LiCu2VF7 (C2/c)

The starting structure is that of NaCu3F7 (C2/c), with the Cu on one of its sites replaced by V, and Na replaced by Li.

Method
VASP relaxed the atoms and the lattice in PBE+U, with PBE PAW potentials (Li_sv, F, V_pv, Cu), a 520 eV cutoff, Gaussian smearing of 0.05 eV, U = 3.25 eV on V d and 4×4×4 k-points along the computed cell's own vectors. r2SCAN was run once at that geometry, with no U, from the same starting spins. The spins are collinear and spin–orbit coupling is left out, so no moment has an orbital part. An atom's moment is the part within a sphere round it, so the atoms' moments needn't add up to the cell's. In a test, such moments on V to Ni lay typically 0.2 to 0.4 μB from measured ordered moments. In a test, a search of spin orders like the one below ended with antiparallel spins for three in four known antiferromagnets, and with parallel ones for seven in eight ferromagnets.

Computing times, on virtual CPUs of a shared server
Method | k-points | Work | Runs | Total CPU time
PBE+U (VASP) | 4×4×4 | 1 cell of 22 atoms, relaxed | 5 | 26 h
r2SCAN (VASP) | 4×4×4 | 1 cell of 22 atoms, fixed geometry | 1 | 13 h
A total includes any relaxation, mostly from another method's geometry, and further runs for band edges, spin states, other properties or references, whose cells and meshes can differ.

A machine-learned potential finds that the relaxed structure, once disturbed, distorts and gains about 9 meV per atom or more. The atoms moved far, or the cell changed much in shape, as it relaxed. So its bonds may not be those of the starting structure. In a metal, r2SCAN tends to overstate moments. The PBE+U formation energy is against the pure elements, each relaxed by the same method but with no U on V. It includes the fitted corrections of Wang et al. (2021) that the Materials Project uses: −0.462 eV for each F and −1.700 eV for each V. In a test on known compounds, such values lay typically 0.05 eV per atom from measured enthalpies, and over 0.18 in one case of ten. It doesn't show whether the crystal is stable against other compounds.

Structure
The crystal is monoclinic (C2/c). Its 22-atom cell in JSON:
{"lattice_angstrom": [[5.4279, -3.7814, -2.0291], [5.4279, 3.7814, -2.0291], [-5.1625, 0.0, 8.9612]], "species": ["Li", "Li", "F", "F", "F", "F", "F", "F", "F", "F", "F", "F", "F", "F", "F", "F", "V", "V", "Cu", "Cu", "Cu", "Cu"], "fractional": [[0.5, 0.5, 0.0], [0.5, 0.5, 0.5], [0.8356, 0.1644, 0.25], [0.1644, 0.8356, 0.75], [0.3772, 0.291, 0.982], [0.709, 0.6228, 0.518], [0.6228, 0.709, 0.018], [0.291, 0.3772, 0.482], [0.3476, 0.1372, 0.1535], [0.8628, 0.6524, 0.3465], [0.16, 0.7428, 0.0624], [0.2572, 0.84, 0.4376], [0.84, 0.2572, 0.9376], [0.7428, 0.16, 0.5624], [0.1372, 0.3476, 0.6535], [0.6524, 0.8628, 0.8465], [0.0, 0.5, 0.5], [0.5, 0.0, 0.0], [0.5, 0.0, 0.5], [0.0, 0.5, 0.0], [0.0, 0.0, 0.5], [0.0, 0.0, 0.0]]}

Spin moments in μB, in the same order of atoms:
PBE+U: 0.00 0.00 0.01 0.01 −0.01 −0.01 −0.01 −0.01 −0.04 −0.04 −0.05 −0.05 −0.05 −0.05 −0.04 −0.04 1.88 1.88 −0.27 −0.27 −0.50 −0.50
r2SCAN: 0.00 0.00 0.02 0.02 0.00 0.00 0.00 0.00 −0.01 −0.01 0.01 0.01 0.01 0.01 −0.01 −0.01 1.80 1.80 0.31 0.31 0.01 0.01

Results
Net spin moment of the 22-atom cell: PBE+U gives 2.00 μB, r2SCAN gives 4.56 μB
Formation energy: PBE+U gives −2.467 eV/atom
Volume: PBE+U gives 13.12 Å³ per atom

In PBE+U the state given has antiparallel spins that don't cancel, and no gap or one of under 0.1 eV. Its spins started with sizes of 3 μB on V and 1 μB on Cu. The crystal was first relaxed from a start with parallel spins, and two other patterns of signs were then tried at that geometry. The first state is the one given. The nearest other had antiparallel spins that cancel, and lay within 1 meV per atom of Cu or V of it, above or below. So small a difference leaves the true order open. The relaxation kept the symmetry of the atoms and their starting spins. Any distortions of under 0.02 Å were then averaged out. r2SCAN reached another spin state than PBE+U did.